Computed properties of LuScMn2O6 (P-3m1)

This crystal was derived from YScMn2O6 (P-3m1; itself made from YMnO3 by substitution) by replacing Y by Lu.

VASP relaxed the cell in PBEsol, with PBE PAW potentials (O, Sc_sv, Mn_pv, Lu_3), a 520 eV cutoff, Gaussian smearing of 0.1 eV. A copy was also relaxed with the machine-learned potential PET-OMat-S.

Computing times, on virtual CPUs of a shared server
Method | k-points | One run
PBEsol (VASP) | 10×10×3 | 2.2 min on 6 CPUs
r2SCAN (VASP) | 10×10×3 | 14 min on 4 CPUs
PET-OMat-S | n/a | under 1 s on 1 CPU
One run is the wall time to compute the 10-atom cell from scratch, at fixed geometry with those k-points, plus any analysis of its bands, orbitals and charges, which differs between methods.

A machine-learned potential finds that this structure, once disturbed, distorts and gains at least 32 meV per atom. PBEsol often misses the gap of magnetic compounds like this one. The formation energy's elemental references include antiferromagnetic fcc Mn. PBEsol (VASP): With the Lu_3 pseudopotential, Lu's bonds to O and F come out up to about 1% shorter than in all-electron runs with the same functional, and volumes up to 4% smaller. The spins were started parallel, and another order may lie lower. The k-mesh alone can make changes of about 3% in the density of states, so its trend here is hardly resolved.

The crystal is trigonal (P-3m1). Its primitive cell in JSON:
{"lattice_angstrom": [[3.4075, 0.0, 0.0], [-1.7037, 2.951, 0.0], [0.0, 0.0, 11.2418]], "species": ["O", "O", "O", "O", "O", "O", "Sc", "Mn", "Mn", "Lu"], "fractional": [[0.3333, 0.6667, 0.4209], [0.6667, 0.3333, 0.9134], [0.6667, 0.3333, 0.5791], [0.3333, 0.6667, 0.0866], [0.0, 0.0, 0.2552], [0.0, 0.0, 0.7448], [0.0, 0.0, 0.5], [0.6667, 0.3333, 0.7457], [0.3333, 0.6667, 0.2543], [0.0, 0.0, 0.0]]}

Formation energy (eV/atom): PBEsol gives −2.713
Spin moment per atom (μB): PBEsol gives 0.77
Volume per atom (Å³): PBEsol gives 11.30, PET-OMat-S gives 11.92
Bulk modulus (GPa): PET-OMat-S gives 168

It has no band gap in PBEsol, and the states at the Fermi level are mainly Mn d.

At 0 K, PET-OMat-S finds it unstable, with imaginary vibration at the zone centre (down to 38i cm⁻¹).